Computed properties of TaNb2CuAl7 (Cm)

TaNb2CuAl7 was built from TaMo2CuAl7 (Cm; itself made from Mo3Al8 by substitution) by replacing Mo by Nb.

How was it computed?
The geometry is from PBEsol (GPAW, 550 eV cutoff) under symmetry constraints. Values from the machine-learned potential PET-OMAD-S and PBE (VASP) follow a separate relaxation.

Computing times, on virtual CPUs of a shared server
Method | k-points | One run
PBEsol (GPAW) | 9×9×4 | 1.9 min on 8 CPUs
PBE (VASP) | 9×9×4 | not given
PET-OMAD-S | n/a | under 1 s on 1 CPU
One run is the wall time to compute the 11-atom cell from scratch, at fixed geometry with those k-points, plus any analysis of its bands, orbitals and charges, which differs between methods.

The density of states is a broadened average over interpolated bands, and can be 20% or more from the value at the Fermi level itself. A review of the runs doubts the density of states, as the average over energy may be far from the value at the Fermi level itself, and can even change the other way.

Where are the atoms?
The crystal is monoclinic (Cm). Its primitive cell in POSCAR format:
TaNb2CuAl7
1.0
-4.754 -1.8892 0.093
-4.754 1.8892 0.093
2.1566 0 -9.604
Al Cu Nb Ta
7 1 2 1
Direct
0.2654 0.2654 0.9214
0.4573 0.4573 0.1762
0.5481 0.5481 0.8289
0.1945 0.1945 0.2583
0.8079 0.8079 0.7307
0.3547 0.3547 0.5464
0.6444 0.6444 0.4487
0.7312 0.7312 0.0902
0.9949 0.9949 0.9978
0.9222 0.9222 0.3634
0.0794 0.0794 0.638

What is known of its stability?
At 0 K, PET-OMAD-S finds no imaginary vibration in a supercell of 44 atoms.

What does the calculation predict?
Formation energy (eV/atom): PBEsol gives −0.258, PET-OMAD-S gives −0.275, PBE gives −0.268
Volume per atom (Å³): PBEsol gives 15.61, PET-OMAD-S gives 15.59, PBE gives 16.00
Bulk modulus (GPa): PET-OMAD-S gives 128
Density of states within 0.4 eV of E_F (states/eV per atom): PBEsol gives 0.40, PBE gives 0.41

It has no band gap in PBEsol.